Orthorhombic Mg2NiOF4 from first principles

The starting structure is that of Li2VOF4 (Cmc21), with V replaced by Ni, and Li replaced by Mg.

VASP relaxed the atoms and the lattice in PBE+U, with PBE PAW potentials (O, F, Mg, Ni_pv), a 520 eV cutoff, Gaussian smearing of 0.05 eV, U = 6.2 eV on Ni d and 6×6×2 k-points along the computed cell's own vectors. r2SCAN was run once at that geometry, with no U, from the same starting spins. The spins are collinear and spin–orbit coupling is left out, so no moment has an orbital part. An atom's moment is the part within a sphere round it, so the atoms' moments needn't add up to the cell's. In a test, such moments on V to Ni lay typically 0.2 to 0.4 μB from measured ordered moments. In a test, a search of spin orders like the one below ended with antiparallel spins for three in four known antiferromagnets, and with parallel ones for seven in eight ferromagnets.

Computing times, on virtual CPUs of a shared server
Method | k-points | Work | Runs | Total CPU time
PBE+U (VASP) | 6×6×2 | 1 cell of 16 atoms, relaxed | 3 | 70 min
r2SCAN (VASP) | 6×6×2 | 1 cell of 16 atoms, fixed geometry | 1 | 60 min
A total includes any relaxation, mostly from another method's geometry, and further runs for band edges, spin states, other properties or references, whose cells and meshes can differ.

The PBE+U formation energy is against the pure elements, each relaxed by the same method but with no U on Ni. It includes the fitted corrections of Wang et al. (2021) that the Materials Project uses: −0.687 eV for each O, −0.462 eV for each F and −2.541 eV for each Ni. In a test on known compounds, such values lay typically 0.05 eV per atom from measured enthalpies, and over 0.18 in one case of ten. It doesn't show whether the crystal is stable against other compounds.

The crystal is orthorhombic (Cmc21). Its 16-atom cell in JSON:
{"lattice_angstrom": [[1.9122, -5.0067, 0.0], [1.9122, 5.0067, 0.0], [0.0, 0.0, 10.2664]], "species": ["O", "O", "F", "F", "F", "F", "F", "F", "F", "F", "Mg", "Mg", "Mg", "Mg", "Ni", "Ni"], "fractional": [[0.7924, 0.2076, 0.4284], [0.2076, 0.7924, 0.9284], [0.4642, 0.5358, 0.8789], [0.445, 0.555, 0.6165], [0.8346, 0.1654, 0.0918], [0.2463, 0.7537, 0.2355], [0.7537, 0.2463, 0.7355], [0.1654, 0.8346, 0.5918], [0.5358, 0.4642, 0.3789], [0.555, 0.445, 0.1165], [0.365, 0.635, 0.0533], [0.309, 0.691, 0.7576], [0.691, 0.309, 0.2576], [0.635, 0.365, 0.5533], [0.3462, 0.6538, 0.4381], [0.6538, 0.3462, 0.9381]]}

Spin moments in μB, in the same order of atoms:
PBE+U: 0.04 0.04 0.03 0.02 0.01 0.02 0.02 0.01 0.03 0.02 0.00 0.00 0.00 0.00 1.82 1.82
r2SCAN: 0.08 0.08 0.04 0.04 0.02 0.02 0.02 0.02 0.04 0.04 0.00 0.00 0.00 0.00 1.73 1.73

Property | Method and value
Net spin moment of the 16-atom cell | PBE+U gives 4.00 μB, r2SCAN gives 4.00 μB
Formation energy | PBE+U gives −3.059 eV/atom
Volume | PBE+U gives 12.29 Å³ per atom

In PBE+U the state given has parallel spins, and a gap at the computed k-points. Its spins started with sizes of 3 μB on Ni. The crystal was first relaxed from a start with parallel spins, and one other pattern of signs was then tried at that geometry. The first state is the one given. The other had antiparallel spins that cancel, and lay within 1 meV per atom of Ni of it, above or below. So small a difference leaves the true order open. The relaxation kept the symmetry of the atoms and their starting spins. Any distortions of under 0.02 Å were then averaged out.